Relaxed structures: MgSiN2

In MgSiN2, every N atom was replaced by P or As. Each began in the structure of MgSiN2, and the atoms and the lattice relaxed within its symmetry.

MgSiP2 (Pna21), relaxed in LDA (VASP):
{"group": "Pna2_1", "cell": {"a": 6.519, "b": 7.988, "c": 6.295}, "sites": [["Mg", "4a", 0.0885, 0.6194, 0.9953], ["P", "4a", 0.0517, 0.1087, 0.3565], ["P", "4a", 0.1019, 0.6454, 0.3945], ["Si", "4a", 0.0698, 0.126, 0.9998]]}

MgSiAs2 (Pna21), relaxed in LDA (VASP):
{"group": "Pna2_1", "cell": {"a": 6.8, "b": 8.256, "c": 6.557}, "sites": [["As", "4a", 0.0539, 0.1121, 0.3589], ["As", "4a", 0.0997, 0.6418, 0.3911], ["Mg", "4a", 0.0912, 0.6192, 0.9963], ["Si", "4a", 0.0708, 0.1262, 0.9996]]}
